Trigonal CdHfMoO6 from first principles

CdHfMoO6 was derived from CdSnMoO6 (P312; itself made from PbAs2O6 by substitution) by replacing Sn by Hf.

We optimised the atoms and lattice with plane-wave r2SCAN in VASP, keeping the symmetry. We then ran the hybrid PBE0@PBE (GPAW) on the result. For comparison we relaxed it with PBE (ABINIT) and LDA+U (VASP; U = 4.38 eV on Mo d).

Computing times, on virtual CPUs of a shared server
Method | k-points | One run
r2SCAN (VASP) | 6×6×5 | not given
r2SCAN (GPAW) | 6×6×5 | 8.7 min on 8 CPUs
PBE (ABINIT) | 6×6×5 | not given
LDA+U (VASP) | 6×6×5 | not given
LAK (VASP) | 6×6×5 | not given
PBE0@PBE (GPAW) | 3×3×3 | 2.6 min on 2 CPUs
One run is the wall time to compute the 9-atom cell from scratch, at fixed geometry with those k-points, plus any analysis of its bands, orbitals and charges, which differs between methods.

The crystal is trigonal (P312). Its primitive cell in extended XYZ format, in Å:
9
Lattice="2.6437 -4.5791 0 2.6437 4.5791 0 0 0 4.7423" pbc="T T T"
O 3.529 0.188 3.431
O 3.36 2.962 3.431
O 1.043 1.429 3.431
O 1.927 2.962 1.311
O 1.759 0.188 1.311
O 4.245 1.429 1.311
Mo 2.644 1.526 2.371
Cd 2.644 -1.526 0
Hf 0 0 2.371

Hf has 6 O at 2.06 Å; Cd has 6 O at 2.33 Å; Mo has 6 O at 1.92 Å.

Property | r2SCAN | PBE0@PBE | PBE | LDA+U
Band gap (eV) | 2.49 | 4.56 | 2.17 | 2.33
Formation energy (eV/atom) | −2.496 | n/a | −2.203 | n/a
Volume per atom (Å³) | 12.76 | n/a | 13.15 | 12.27
Harmonic-mean electron mass (m_e) | 1.382 | n/a | n/a | 1.283
Harmonic-mean hole mass (m_e) | 1.17 | n/a | n/a | 1.02

In r2SCAN the gap is indirect; the valence edge is mainly O p; the conduction edge is mainly Mo d.

At 0 K, local-orbital vdW-DF-C09 in the program SIESTA finds a vibration that is very soft or unstable.